Orthorhombic MoRuCuAl from first principles

This crystal was built from NbRuCuAl (Pmmm; itself made from RuAl by substitution) by replacing Nb by Mo.

How was it computed?
r2SCAN: meta-GGA DFT (VASP), gave the structure
PBE: plane-wave DFT (GPAW), relaxed for itself
PET-MAD-S 1.6: machine-learned potential, relaxed for itself

Computing times, on virtual CPUs of a shared server
Method | k-points | One run
r2SCAN (VASP) | 11×8×8 | not given
r2SCAN (GPAW) | 11×8×8 | 1.8 min on 4 CPUs
PBE (GPAW) | 11×8×8 | 2 min on 2 CPUs
PET-MAD-S 1.6 | n/a | under 1 s on 1 CPU
One run is the wall time to compute the 4-atom cell from scratch, at fixed geometry with those k-points, plus any analysis of its bands, orbitals and charges, which differs between methods.

A machine-learned potential finds that this structure, once disturbed, distorts and gains at least 16 meV per atom. The density of states is a broadened average over interpolated bands, and can be 20% or more from the value at the Fermi level itself. The Fermi velocity is from interpolated bands, which at times puts it 10 to 20% too low.

Where are the atoms?
{"space_group": "Pmmm (No. 47)", "abc_angstrom": [2.986, 4.284, 4.344], "angles": [90, 90, 90], "sites": [["Al", "1a", 0, 0, 0], ["Cu", "1f", 0.5, 0.5, 0], ["Mo", "1g", 0, 0.5, 0.5], ["Ru", "1d", 0.5, 0, 0.5]]}

What does the calculation predict?
Property | Method and value
Formation energy (eV/atom) | r2SCAN gives −0.068, PBE gives −0.038, PET-MAD-S 1.6 gives −0.066
Volume per atom (Å³) | r2SCAN gives 13.89, PBE gives 14.17, PET-MAD-S 1.6 gives 13.81
Bulk modulus (GPa) | PET-MAD-S 1.6 gives 201
Density of states at E_F (states/eV per atom) | r2SCAN gives 0.48, PBE gives 0.58
Mean Fermi velocity (10⁵ m/s) | r2SCAN gives 5.2, PBE gives 4.5

It has no band gap in r2SCAN, and the states at the Fermi level are mainly Mo d and Ru d.

What is known of its stability?
At 0 K, PET-MAD-S 1.6 finds it unstable, with imaginary vibration at the zone centre (down to 52i cm⁻¹).